Relaxed structures: Al5PSb4

One point defect at a time was put into Al5PSb4: P vacancy; Sb-on-P antisite; Sb vacancy. The perfect cell has 40 atoms. Its lattice was held, and the atoms relaxed.

A neutral P vacancy in Al5PSb4 (I-4), 40-atom cell, spin-polarized, relaxed in r2SCAN (doubtful: the cell's symmetry or starting geometry may have kept it from a lower structure):
{"group": "I-4", "cell": {"a": 13.477, "c": 12.065}, "sites": [["Al", "8g", 0.044, 0.8705, 0.4088], ["Al", "8g", 0.046, 0.361, 0.6357], ["Al", "8g", 0.0461, 0.3582, 0.1394], ["Al", "8g", 0.0465, 0.8622, 0.8833], ["Al", "8g", 0.2467, 0.7517, 0.1292], ["P", "2a", 0, 0, 0], ["P", "2c", 0, 0.5, 0.25], ["P", "2d", 0, 0.5, 0.75], ["Sb", "8g", 0.0928, 0.1948, 0.2573], ["Sb", "8g", 0.0954, 0.1927, 0.7412], ["Sb", "8g", 0.0956, 0.6992, 0.9986], ["Sb", "8g", 0.1003, 0.6966, 0.5013]]}

A neutral P vacancy in Al5PSb4 (I-4), 40-atom cell, spin-polarized, relaxed in PBEsol (doubtful: the cell's symmetry or starting geometry may have kept it from a lower structure):
{"group": "I-4", "cell": {"a": 13.433, "c": 12.029}, "sites": [["Al", "8g", 0.0428, 0.8749, 0.4153], ["Al", "8g", 0.0453, 0.3608, 0.6356], ["Al", "8g", 0.0463, 0.8627, 0.8825], ["Al", "8g", 0.0465, 0.3576, 0.1404], ["Al", "8g", 0.2457, 0.7518, 0.1304], ["P", "2a", 0, 0, 0], ["P", "2c", 0, 0.5, 0.25], ["P", "2d", 0, 0.5, 0.75], ["Sb", "8g", 0.0911, 0.1937, 0.2596], ["Sb", "8g", 0.0948, 0.6992, 0.9981], ["Sb", "8g", 0.0953, 0.1908, 0.7387], ["Sb", "8g", 0.1012, 0.6973, 0.501]]}

A neutral Sb-on-P antisite in Al5PSb4 (I-4), 40-atom cell, relaxed in r2SCAN:
{"group": "I-4", "cell": {"a": 13.477, "c": 12.065}, "sites": [["Al", "8g", 0.0446, 0.3617, 0.1346], ["Al", "8g", 0.0469, 0.8609, 0.8875], ["Al", "8g", 0.0489, 0.3609, 0.6379], ["Al", "8g", 0.0506, 0.8486, 0.3751], ["Al", "8g", 0.2467, 0.751, 0.6221], ["P", "2a", 0, 0, 0], ["P", "2c", 0, 0.5, 0.25], ["P", "2d", 0, 0.5, 0.75], ["Sb", "2b", 0, 0, 0.5], ["Sb", "8g", 0.0943, 0.6937, 0.4999], ["Sb", "8g", 0.0982, 0.2005, 0.7545], ["Sb", "8g", 0.0987, 0.6985, 0.9994], ["Sb", "8g", 0.0987, 0.2002, 0.2452]]}

A neutral Sb-on-P antisite in Al5PSb4 (I-4), 40-atom cell, relaxed in PBEsol:
{"group": "I-4", "cell": {"a": 13.433, "c": 12.029}, "sites": [["Al", "8g", 0.0444, 0.3618, 0.1348], ["Al", "8g", 0.0468, 0.8609, 0.8879], ["Al", "8g", 0.0492, 0.361, 0.6384], ["Al", "8g", 0.0505, 0.8484, 0.3751], ["Al", "8g", 0.2463, 0.7511, 0.6217], ["P", "2a", 0, 0, 0], ["P", "2c", 0, 0.5, 0.25], ["P", "2d", 0, 0.5, 0.75], ["Sb", "2b", 0, 0, 0.5], ["Sb", "8g", 0.0937, 0.6933, 0.4998], ["Sb", "8g", 0.0983, 0.2004, 0.7548], ["Sb", "8g", 0.0988, 0.6984, 0.9993], ["Sb", "8g", 0.0989, 0.2, 0.2448]]}

A neutral Sb vacancy in Al5PSb4 (I-4), 40-atom cell, relaxed in r2SCAN:
39
Lattice="0 -9.5295 -6.0323 0 -9.5295 6.0323 -9.5295 0 6.0323" pbc="T T T"
Al -0.73 -7.493 -1.955
Al -4.721 -9.469 -1.546
Al -2.961 -13.376 -1.357
Sb -2.662 -8.443 -0.196
Sb -6.695 -10.51 -0.069
P -4.715 -14.282 -0.008
Sb -0.937 -2.807 -0.012
Sb -0.936 -12.564 0.176
Al -5.651 -12.527 1.33
Al -3.832 -6.573 1.339
Al -3.527 -15.84 1.418
Al -1.667 -10.369 1.504
Al -7.758 -8.734 1.62
Al -1.796 -0.88 1.667
Al -0.596 -14.951 1.925
Sb -3.775 -11.399 2.909
Sb -5.559 -16.964 2.977
Sb -7.579 -13.307 3.017
P -9.526 -9.574 3.04
Sb -5.723 -7.584 2.974
Sb -1.956 -5.737 3.033
Sb -7.817 -3.987 2.978
Sb -3.856 -1.978 3.005
Al -0.853 -7.793 4.369
Al -8.707 -11.367 4.483
Al -4.761 -9.493 4.556
Al -6.605 -15.171 4.676
Al -6.498 -5.627 4.656
Al -3.21 -13.03 4.889
Sb -6.719 -10.505 6.048
Sb -8.518 -6.71 6.003
Sb -8.635 -16.285 6.09
P -4.821 -14.298 6.06
Sb -2.778 -8.53 6.07
Al -5.797 -12.576 7.471
Al -9.524 -4.798 7.545
Al -7.654 -8.597 7.673
P -9.468 -9.515 8.997
Al -8.634 -11.341 10.334

A neutral Sb vacancy in Al5PSb4 (I-4), 40-atom cell, relaxed in PBEsol:
39
Lattice="0 -9.4989 -6.0144 0 -9.4989 6.0144 -9.4989 0 6.0144" pbc="T T T"
P -0.009 -9.545 -2.971
Al -0.736 -7.451 -1.975
Al -4.707 -9.435 -1.545
Al -2.946 -13.331 -1.342
Sb -2.637 -8.415 -0.212
Sb -6.68 -10.473 -0.074
P -4.695 -14.24 0
Sb -0.929 -2.795 -0.016
Sb -0.914 -12.548 0.194
Al -5.63 -12.482 1.321
Al -3.817 -6.563 1.327
Al -3.488 -15.763 1.442
Al -1.644 -10.333 1.486
Al -7.745 -8.712 1.624
Al -1.797 -0.883 1.667
Al -0.626 -14.909 1.935
Sb -3.755 -11.344 2.886
Sb -5.532 -16.894 2.966
Sb -7.552 -13.261 3.007
Sb -5.708 -7.559 2.963
Sb -1.957 -5.718 3.028
Sb -7.816 -3.993 2.954
Sb -3.855 -1.982 2.997
Al -0.85 -7.767 4.358
Al -8.685 -11.335 4.476
Al -4.74 -9.458 4.551
Al -6.477 -5.605 4.643
Al -6.591 -15.121 4.669
Al -3.195 -12.995 4.852
P -4.802 -14.262 6.036
Sb -6.695 -10.478 6.033
Sb -8.496 -6.697 5.975
Sb -8.618 -16.224 6.087
Sb -2.765 -8.488 6.071
Al -5.784 -12.553 7.444
Al -9.494 -4.788 7.52
Al -7.617 -8.566 7.654
P -9.43 -9.477 8.969
Al -8.605 -11.308 10.29
